Relaxed structures: Ga2TeSe

A uniaxial stress strained Ga2TeSe along [1-100]. Positive strain is tensile. Indices refer to the conventional cell of the ordered crystal (P-6m2). The atoms and the rest of the lattice relaxed, so that the only stress is the imposed one.

Ga2TeSe (P-6m2), -1% uniaxial strain along [1-100], relaxed in PBE+D3(BJ):
{"group": "Amm2", "cell": {"a": 16.257, "b": 3.946, "c": 6.752}, "sites": [["Ga", "4c", 0.0747, 0, 0.002], ["Ga", "4c", 0.4246, 0, 0.666], ["Se", "4c", 0.3565, 0, 0.3316], ["Te", "4c", 0.1575, 0, 0.6671]]}

Ga2TeSe (P-6m2), -2% uniaxial strain along [1-100], relaxed in PBE+D3(BJ):
{"group": "Amm2", "cell": {"a": 16.298, "b": 3.956, "c": 6.684}, "sites": [["Ga", "4c", 0.0745, 0, 0.004], ["Ga", "4c", 0.4248, 0, 0.6654], ["Se", "4c", 0.3565, 0, 0.3297], ["Te", "4c", 0.1576, 0, 0.6676]]}

Ga2TeSe (P-6m2), -3% uniaxial strain along [1-100], relaxed in PBE+D3(BJ):
{"group": "Amm2", "cell": {"a": 16.327, "b": 3.969, "c": 6.616}, "sites": [["Ga", "4c", 0.0743, 0, 0.0107], ["Ga", "4c", 0.425, 0, 0.6603], ["Se", "4c", 0.3564, 0, 0.3234], ["Te", "4c", 0.1576, 0, 0.6723]]}

Ga2TeSe (P-6m2), -3% uniaxial strain along [1-100], other dimensions held, relaxed in PBE+D3(BJ):
{"group": "Amm2", "cell": {"a": 16.211, "b": 3.938, "c": 6.616}, "sites": [["Ga", "4c", 0.0747, 0, 0.0081], ["Ga", "4c", 0.4246, 0, 0.662], ["Se", "4c", 0.3553, 0, 0.3258], ["Te", "4c", 0.1588, 0, 0.6708]]}
